Relaxed structures: Ga5AlP6

Films of Ga5AlP6 with (010) faces were cut to different thicknesses. Each has the bulk's composition, and bare surfaces. Indices refer to the conventional cell of the ordered crystal (Cm). On the cubic axes of the simpler crystal in which Al and Ga aren't told apart, (010) is of the type {110}. The in-plane lattice was held at the bulk's, and all atoms relaxed.

Ga5AlP6 (Cm), relaxed in PBEsol (VASP):
{"group": "Cm", "cell": {"a": 6.665, "b": 11.544, "c": 6.665, "beta": 109.47}, "sites": [["Al", "2a", 0.1667, 0, 0.5], ["Ga", "2a", 0.1666, 0.5, 0.0001], ["Ga", "4b", 0.1666, 0.3334, 0.4999], ["Ga", "4b", 0.1667, 0.167, 0.0001], ["P", "2a", 0.291, 0.5, 0.3748], ["P", "2a", 0.2918, 0, 0.8758], ["P", "4b", 0.2917, 0.3334, 0.8748], ["P", "4b", 0.292, 0.1672, 0.3749]]}

The (010) surface of Ga5AlP6 (Cm), 5.8 Å film, relaxed in PBEsol (VASP):
12
Lattice="6.6651 0 0 -2.2213 6.2839 0 0 0 16.8598" pbc="T T F"
P 5.195 1.825 6.298
P 0.745 4.972 6.299
Ga 3.131 0.93 6.863
Ga -1.314 4.07 6.863
Ga 6.112 1.177 8.43
P 1.696 1.95 8.43
Al 1.651 4.331 8.43
P 3.911 5.083 8.43
Ga 3.131 0.93 9.996
Ga -1.314 4.07 9.997
P 5.195 1.825 10.561
P 0.745 4.972 10.56

The (010) surface of Ga5AlP6 (Cm), 11.5 Å film, relaxed in PBEsol (VASP):
24
Lattice="6.6651 0 0 -2.2213 6.2839 0 0 0 22.6324" pbc="T T F"
P 5.236 1.796 6.307
P 0.781 4.947 6.288
Ga 3.21 0.873 6.952
Ga -1.234 4.015 6.95
Ga 6.217 1.102 8.349
Al 1.763 4.252 8.325
P 1.77 1.892 8.458
P 3.99 5.033 8.455
P 5.123 1.875 10.319
P 0.681 5.017 10.313
Ga 2.895 1.095 10.397
Ga 5.118 4.237 10.394
Ga 6.228 1.095 12.238
Ga 1.784 4.237 12.235
P 1.792 1.875 12.319
P 4.013 5.017 12.313
P 5.101 1.891 14.177
P 0.659 5.034 14.174
Al 2.874 1.11 14.307
Ga 5.107 4.244 14.283
Ga -0.124 0.873 15.682
Ga 2.099 4.015 15.68
P 1.891 1.805 16.344
P 4.125 4.938 16.325

The (010) surface of Ga5AlP6 (Cm), 17.3 Å film, relaxed in PBEsol (VASP):
36
Lattice="6.6651 0 0 -2.2213 6.2839 0 0 0 28.4049" pbc="T T F"
P 5.262 1.778 6.311
P 0.806 4.928 6.292
Ga 3.233 0.856 6.946
Ga -1.211 3.998 6.948
Al 1.783 4.238 8.334
Ga 6.237 1.089 8.359
P 1.79 1.877 8.446
P 4.012 5.018 8.451
P 5.147 1.858 10.333
P 0.706 5 10.327
Ga 2.919 1.077 10.375
Ga 5.142 4.22 10.382
Ga 6.247 1.082 12.266
P 1.802 1.868 12.282
Ga 1.802 4.223 12.265
P 4.023 5.01 12.289
Al 2.922 1.076 14.202
P 5.146 1.865 14.202
Ga 5.144 4.218 14.202
P 0.699 4.999 14.202
Ga 6.247 1.082 16.139
P 1.802 1.868 16.123
Ga 1.802 4.223 16.14
P 4.023 5.01 16.116
Ga 2.919 1.077 18.03
Ga 5.142 4.22 18.023
P 5.147 1.858 18.071
P 0.706 5 18.078
Ga 6.237 1.089 20.045
P 1.79 1.877 19.959
P 4.012 5.018 19.954
Al 1.783 4.238 20.071
Ga 3.233 0.856 21.459
Ga -1.211 3.998 21.456
P 5.262 1.778 22.094
P 0.806 4.928 22.113
